Crystal record: Ca2Sn4Se3S3 (P2/c)

This crystal was built from CaSn2Se3 (P-3m1) by making a 2 + 2 superlattice of Se and S (11-20) planes ({110} on the underlying cubic axes).

HSE06: hybrid DFT (our DFT code), gave the structure
r2SCAN: meta-GGA DFT (our DFT code), relaxed for itself
PET-MAD-S 1.6: machine-learned potential, relaxed for itself

Computing times, on virtual CPUs of a shared AMD EPYC server
Method | k-points | One run
HSE06 (our DFT code) | 3×3×2 | 2.6 min on 4 CPUs
HSE06 (VASP) | 2×2×2 | not given
r2SCAN (our DFT code) | 3×3×2 | 78 s on 2 CPUs
HLE17 (VASP) | 3×3×2 | not given
DD-r2SCANH (VASP) | 2×2×1 | not given
PET-MAD-S 1.6 | n/a | under 1 s on 1 CPU
One run is the wall time to compute the 24-atom cell from scratch, at fixed geometry with those k-points, plus any analysis of its bands, orbitals and charges, which differs between methods. One run of DD-r2SCANH (VASP) leaves out the run for its permittivity. Semilocal runs correct the energies, forces and stresses of HSE06 (VASP) for a coarse k-mesh, and a single run's time leaves them out.

The formation energy's elemental references include the S8 molecule.

Monoclinic, P2/c (No. 13), with a = 10.287 Å, b = 8.348 Å, c = 7.233 Å, β = 90.1°
Ca 2e (0, 0.384, 1/4), 2e (0, 0.135, 3/4)
S 2f (1/2, 0.373, 1/4), 4g (0.1593, 0.623, 0.415)
Se 2f (1/2, 0.125, 3/4), 4g (0.1625, 0.127, 0.418)
Sn 4g (0.3313, 0.619, 0.081), 4g (0.3339, 0.134, 0.085)

Method | Band gap (eV) | Formation energy (eV/atom) | Volume per atom (Å³) | Harmonic-mean electron mass (m_e)
HSE06 | 0.80 | −0.963 | 25.88 | 0.208
r2SCAN | 0.61 | −1.031 | 25.87 | 0.213
PET-MAD-S 1.6 | n/a | −1.044 | 25.86 | n/a

In HSE06 the gap is direct in this ordered cell; the valence edge is mainly Sn s, Se p and S p; the conduction edge is mainly Sn p. LDA in the program VASP disagrees on the band gap, giving 0.17 eV. HLE17 in the program VASP disagrees on the band gap, giving 1.21 eV. mBJ in the program VASP has no result, as it failed a test of convergence.

At 0 K, PBEsol in our DFT code finds no imaginary vibration at the zone centre, though PET-MAD-S 1.6 finds it unstable, with imaginary vibration at the zone centre (down to 52i cm⁻¹).